Relaxed structures: TaRu3

Films of TaRu3 with (0001) faces were cut to different thicknesses. Each has the bulk's composition, and bare surfaces. The in-plane lattice was held at the bulk's, and all atoms relaxed.

TaRu3 (P63/mmc), relaxed in r2SCAN+D3(BJ)-ATM:
{"group": "P6_3/mmc", "cell": {"a": 5.545, "c": 4.342}, "sites": [["Ru", "6h", 0.1663, 0.3326, 0.25], ["Ta", "2d", "1/3", "2/3", 0.75]]}

The (0001) surface of TaRu3 (P63/mmc), 4.3 Å film, relaxed in r2SCAN:
8
Lattice="5.5556 0 0 -2.7778 4.8113 0 0 0 15.1688" pbc="T T F"
Ru 0 1.585 6.554
Ru -1.405 4.019 6.554
Ru 1.405 4.019 6.554
Ta 2.778 1.604 6.666
Ta 0 3.208 8.503
Ru 1.373 0.792 8.614
Ru 4.183 0.792 8.614
Ru 2.778 3.226 8.614

The (0001) surface of TaRu3 (P63/mmc), 4.3 Å film, relaxed in PBEsol:
8
Lattice="5.5242 0 0 -2.7621 4.7841 0 0 0 15.1688" pbc="T T F"
Ru 0 1.582 6.564
Ta 2.762 1.595 6.637
Ru -1.392 3.993 6.564
Ru 1.392 3.993 6.564
Ta 0 3.189 8.532
Ru 1.37 0.791 8.605
Ru 4.154 0.791 8.605
Ru 2.762 3.202 8.605

The (0001) surface of TaRu3 (P63/mmc), 4.3 Å film, relaxed in r2SCAN+D3(BJ)-ATM:
8
Lattice="5.5454 0 0 -2.7727 4.8025 0 0 0 15.1688" pbc="T T F"
Ru 0 1.582 6.554
Ru -1.402 4.011 6.554
Ru 1.402 4.011 6.554
Ta 2.773 1.601 6.662
Ta 0 3.202 8.507
Ru 1.37 0.791 8.615
Ru 4.175 0.791 8.615
Ru 2.773 3.22 8.615

The (0001) surface of TaRu3 (P63/mmc), 6.5 Å film, relaxed in r2SCAN:
12
Lattice="5.5556 0 0 -2.7778 4.8113 0 0 0 17.3376" pbc="T T F"
Ru 0 1.587 6.537
Ru -1.404 4.018 6.537
Ru 1.404 4.018 6.537
Ta 2.778 1.604 6.641
Ru 1.389 0.802 8.669
Ru 4.167 0.802 8.669
Ta 0 3.208 8.669
Ru 2.778 3.208 8.669
Ta 2.778 1.604 10.697
Ru 0 1.587 10.801
Ru -1.404 4.018 10.801
Ru 1.404 4.018 10.801

The (0001) surface of TaRu3 (P63/mmc), 6.5 Å film, relaxed in PBEsol:
12
Lattice="5.5242 0 0 -2.7621 4.7841 0 0 0 17.3376" pbc="T T F"
Ru 0 1.577 6.547
Ru -1.396 3.996 6.547
Ru 1.396 3.996 6.547
Ta 2.762 1.595 6.628
Ru 1.381 0.798 8.669
Ru 4.143 0.798 8.669
Ta 0 3.189 8.669
Ru 2.762 3.189 8.669
Ta 2.762 1.595 10.709
Ru 0 1.577 10.791
Ru -1.396 3.996 10.791
Ru 1.396 3.996 10.791

The (0001) surface of TaRu3 (P63/mmc), 6.5 Å film, relaxed in r2SCAN+D3(BJ)-ATM:
12
Lattice="5.5454 0 0 -2.7727 4.8025 0 0 0 17.3376" pbc="T T F"
Ru 0 1.584 6.537
Ru -1.401 4.011 6.537
Ru 1.401 4.011 6.537
Ta 2.773 1.601 6.639
Ru 1.386 0.8 8.669
Ru 4.16 0.8 8.669
Ta 0 3.202 8.669
Ru 2.773 3.202 8.669
Ta 2.773 1.601 10.698
Ru 0 1.584 10.8
Ru -1.401 4.011 10.8
Ru 1.401 4.011 10.8

The (0001) surface of TaRu3 (P63/mmc), 8.7 Å film, relaxed in r2SCAN:
16
Lattice="5.5556 0 0 -2.7778 4.8113 0 0 0 19.5064" pbc="T T F"
Ru 0 1.59 6.522
Ru -1.401 4.016 6.522
Ru 1.401 4.016 6.522
Ta 2.778 1.604 6.669
Ta 0 3.208 8.542
Ru 1.39 0.803 8.655
Ru 4.165 0.803 8.655
Ru 2.778 3.206 8.655
Ru 0 1.605 10.852
Ru -1.387 4.009 10.852
Ru 1.387 4.009 10.852
Ta 2.778 1.604 10.965
Ta 0 3.208 12.838
Ru 1.377 0.795 12.984
Ru 4.178 0.795 12.984
Ru 2.778 3.221 12.984

The (0001) surface of TaRu3 (P63/mmc), 8.7 Å film, relaxed in PBEsol:
16
Lattice="5.5242 0 0 -2.7621 4.7841 0 0 0 19.5064" pbc="T T F"
Ru 0 1.582 6.539
Ru -1.392 3.993 6.539
Ru 1.392 3.993 6.539
Ta 2.762 1.595 6.66
Ta 0 3.189 8.561
Ru 1.381 0.797 8.659
Ru 4.143 0.797 8.659
Ru 2.762 3.189 8.659
Ru 0 1.595 10.848
Ru -1.381 3.987 10.848
Ru 1.381 3.987 10.848
Ta 2.762 1.595 10.945
Ta 0 3.189 12.847
Ru 1.37 0.791 12.967
Ru 4.154 0.791 12.967
Ru 2.762 3.202 12.967

The (0001) surface of TaRu3 (P63/mmc), 8.7 Å film, relaxed in r2SCAN+D3(BJ)-ATM:
16
Lattice="5.5454 0 0 -2.7727 4.8025 0 0 0 19.5064" pbc="T T F"
Ru 0 1.588 6.525
Ru -1.398 4.009 6.525
Ru 1.398 4.009 6.525
Ta 2.773 1.601 6.669
Ta 0 3.202 8.547
Ru 1.387 0.801 8.657
Ru 4.158 0.801 8.657
Ru 2.773 3.2 8.657
Ru 0 1.602 10.849
Ru -1.385 4.001 10.849
Ru 1.385 4.001 10.849
Ta 2.773 1.601 10.959
Ta 0 3.202 12.837
Ru 1.375 0.794 12.981
Ru 4.17 0.794 12.981
Ru 2.773 3.215 12.981
